Relaxed structures: TaCoIrAl5

The Co and Ta atoms of TaCoIrAl5 were arranged in different patterns on the sites that they share. All patterns used one cell of 24 atoms with 6 of these sites, and the atoms and the lattice relaxed.

TaCoIrAl5 (P2), Pmm2 order, relaxed in r2SCAN:
{"group": "P2", "cell": {"a": 3.634, "b": 8.207, "c": 3.824, "beta": 90.02}, "sites": [["Al", "1a", 0, 0.5225, 0], ["Al", "1b", 0, 0.2305, 0.5], ["Al", "1c", 0.5, 0.2297, 0], ["Al", "1c", 0.5, 0.7662, 0], ["Al", "1d", 0.5, 0.9854, 0.5], ["Co", "1a", 0, 0.0171, 0], ["Ir", "1b", 0, 0.7589, 0.5], ["Ta", "1d", 0.5, 0.4897, 0.5]]}

TaCoIrAl5 (P2), Pmm2 order, relaxed in PBEsol:
{"group": "P2", "cell": {"a": 3.621, "b": 8.2, "c": 3.824, "beta": 90.03}, "sites": [["Al", "1a", 0, 0.5226, 0], ["Al", "1b", 0, 0.2311, 0.5], ["Al", "1c", 0.5, 0.2307, 0], ["Al", "1c", 0.5, 0.7658, 0], ["Al", "1d", 0.5, 0.9848, 0.5], ["Co", "1a", 0, 0.0167, 0], ["Ir", "1b", 0, 0.7584, 0.5], ["Ta", "1d", 0.5, 0.4898, 0.5]]}

TaCoIrAl5 (P2), Pmm2 order, relaxed in r2SCAN+rVV10:
{"group": "P2", "cell": {"a": 3.624, "b": 8.187, "c": 3.82, "beta": 90.02}, "sites": [["Al", "1a", 0, 0.5222, 0], ["Al", "1b", 0, 0.2306, 0.5], ["Al", "1c", 0.5, 0.2299, 0], ["Al", "1c", 0.5, 0.7663, 0], ["Al", "1d", 0.5, 0.9857, 0.5], ["Co", "1a", 0, 0.0166, 0], ["Ir", "1b", 0, 0.7589, 0.5], ["Ta", "1d", 0.5, 0.49, 0.5]]}

TaCoIrAl5 (P2), P2 order, relaxed in PBEsol:
{"group": "P2", "cell": {"a": 5.323, "b": 8.202, "c": 8.259, "beta": 107.34}, "sites": [["Al", "1a", 0, 0.4914, 0], ["Al", "1b", 0, 0.2593, 0.5], ["Al", "1b", 0, 0.7353, 0.5], ["Al", "1c", 0.5, 0.0216, 0], ["Al", "1d", 0.5, 0.74, 0.5], ["Al", "2e", 0.153, 0.0087, 0.3154], ["Al", "2e", 0.1675, 0.7457, 0.8331], ["Al", "2e", 0.2959, 0.2551, 0.1692], ["Al", "2e", 0.3341, 0.7478, 0.166], ["Al", "2e", 0.3367, 0.4857, 0.65], ["Co", "1a", 0, 0.9777, 0], ["Co", "2e", 0.1677, 0.5205, 0.3217], ["Ir", "1d", 0.5, 0.2537, 0.5], ["Ir", "2e", 0.1838, 0.2521, 0.8298], ["Ta", "1c", 0.5, 0.4925, 0], ["Ta", "2e", 0.3284, 0.9986, 0.6569]]}

TaCoIrAl5 (P2), P2 order, relaxed in r2SCAN+rVV10:
{"group": "P2", "cell": {"a": 5.322, "b": 8.19, "c": 8.254, "beta": 107.23}, "sites": [["Al", "1a", 0, 0.4924, 0], ["Al", "1b", 0, 0.2602, 0.5], ["Al", "1b", 0, 0.7342, 0.5], ["Al", "1c", 0.5, 0.0211, 0], ["Al", "1d", 0.5, 0.7397, 0.5], ["Al", "2e", 0.1542, 0.008, 0.3157], ["Al", "2e", 0.1674, 0.7457, 0.8331], ["Al", "2e", 0.2947, 0.2552, 0.169], ["Al", "2e", 0.334, 0.748, 0.1661], ["Al", "2e", 0.3371, 0.4862, 0.6499], ["Co", "1a", 0, 0.9786, 0], ["Co", "2e", 0.1685, 0.5201, 0.3211], ["Ir", "1d", 0.5, 0.2532, 0.5], ["Ir", "2e", 0.1836, 0.2521, 0.8297], ["Ta", "1c", 0.5, 0.4929, 0], ["Ta", "2e", 0.3272, 0.9985, 0.6571]]}

TaCoIrAl5 (P1), relaxed in PBEsol:
24
Lattice="3.5523 3.9818 -0.0248 -6.9664 3.8491 -0.0254 0.0003 -0.0548 8.3166" pbc="T T T"
Ta 0.198 4.08 0.043
Al -5.182 5.663 0.066
Al -2.015 5.717 0.09
Al -1.454 1.962 0.158
Al -5.378 3.637 1.823
Al -1.865 3.835 1.989
Ir -3.68 5.639 2.045
Ir 0.012 5.835 1.962
Ir 0.293 1.96 2.139
Al 2.102 3.992 2.064
Al 0.152 3.905 3.881
Al -3.866 3.971 4.019
Ta -1.801 2.081 4.1
Al -6.661 4.133 4.105
Ta -1.819 5.73 4.127
Co 2.058 2.482 4.34
Al 0.287 2.182 6.136
Al 2.026 4.16 6.174
Al -3.634 5.72 6.245
Al 0.04 5.831 6.244
Al -1.754 3.84 6.287
Al -5.375 3.631 6.509
Co -3.459 3.62 8.131
Co 3.361 3.743 8.18

TaCoIrAl5 (P1), relaxed in r2SCAN+rVV10:
24
Lattice="3.5724 3.9436 -0.0009 -7.0497 3.8512 -0.0192 0.014 -0.017 8.2649" pbc="T T T"
Ta 0.147 4.023 0.081
Al -5.189 5.701 0.074
Al -2.032 5.739 0.104
Al -1.55 1.958 0.16
Al -5.405 3.688 1.823
Al -1.92 3.831 1.989
Ir -0.015 5.81 1.975
Ir 0.284 1.947 2.113
Al 2.101 3.97 2.061
Ir -3.704 5.677 2.064
Al 0.148 3.865 3.874
Al -3.886 3.972 4.014
Ta -1.81 2.065 4.088
Al -6.779 4.083 4.077
Ta -1.817 5.7 4.111
Co 2.01 2.382 4.377
Al 0.207 2.107 6.168
Al 1.965 4.082 6.174
Al -3.608 5.762 6.212
Al 0.031 5.823 6.244
Al -1.771 3.847 6.267
Al -5.364 3.716 6.422
Co -3.49 3.701 8.088
Co 3.447 3.844 8.11
